Computed properties of Co2Fe5Pd (Imm2)

This crystal was derived from Mn2Fe5Ni (Imm2; itself made from MnFe3 by substitution) by replacing Ni by Pd, then replacing Mn by Co.

Method
We optimised the atoms and lattice with plane-wave PBEsol in our DFT code, keeping the symmetry. We then ran the hybrid HSE06 (our DFT code) on the result. For comparison we relaxed it with the machine-learned potential SevenNet-0.

Computing times, on virtual CPUs of a shared AMD EPYC server
Method | k-points | One run
PBEsol (our DFT code) | 14×14×14 | 4.6 min on 12 CPUs
r2SCAN (VASP) | 14×14×14 | not given
HSE06 (our DFT code) | 11×11×11 | 4.9 min on 16 CPUs
HISS (our DFT code) | 11×11×11 | 6.3 min on 16 CPUs
SevenNet-0 | n/a | under 1 s on 1 CPU
PBEsol+DMFT (w2dynamics) | 14×14×14 | not given
One run is the wall time to compute the 8-atom cell from scratch, at fixed geometry with those k-points, plus any analysis of its bands, orbitals and charges, which differs between methods. DMFT's k-points and times are for primitive cells, which can have fewer atoms, and one run covers its bands and all the iterations of its loop.

A machine-learned potential finds that this structure, once disturbed, distorts and gains at least 75 meV per atom. HSE06 tends to make a metal's bands too wide and its moments too large, so a GGA is often nearer to measurement. Bulk Co2Fe5Pd was computed with parallel spins. At its relaxed geometry under PBEsol, the lower of two antiparallel starts ends within 15 meV per magnetic atom, so the true order is left open.

Structure
The crystal is orthorhombic (Imm2). Its primitive cell in fractional coordinates:
a, b, c = 2.539, 4.388, 8.72 Å; α, β, γ = 75.43°, 98.37°, 90°
Co 0.2516 0.0767 0.5032
Co 0.7484 0.58 0.4968
Fe 0 0.3451 0
Fe 0.631 0.0376 0.2621
Fe 0.369 0.2997 0.7379
Fe 0.1302 0.5288 0.2604
Fe 0.8698 0.7892 0.7396
Pd 0.5 0.8428 0

Stability
At 0 K, SevenNet-0 finds no imaginary vibration in a supercell of 64 atoms. In PBEsol it is unstable against its elements.

Properties
Property | Method and value
Formation energy (eV/atom) | PBEsol gives 0.152, SevenNet-0 gives −0.060
Spin moment per atom (μB) | PBEsol gives 2.02, HSE06 gives 2.40
Volume per atom (Å³) | PBEsol gives 11.62, SevenNet-0 gives 11.79
Bulk modulus (GPa) | SevenNet-0 gives 119

It has no band gap in PBEsol, and the states at the Fermi level are mainly Fe d and Co d. It has none in HSE06 or HISS either. Dynamical mean-field theory (PBEsol+DMFT in w2dynamics; U = 7.3 eV and J = 0.88 eV on Co d; U = 6.6 eV and J = 0.82 eV on Fe d; U = 5.1 eV and J = 0.7 eV on Pd d) describes the paramagnet at 600 K. Such results depend on U and J. The paramagnet is a metal whose quasiparticles are damped, so its mass enhancement is rough. It has a mass enhancement of 3.3 and unscreened d moments of up to 2.0 μB.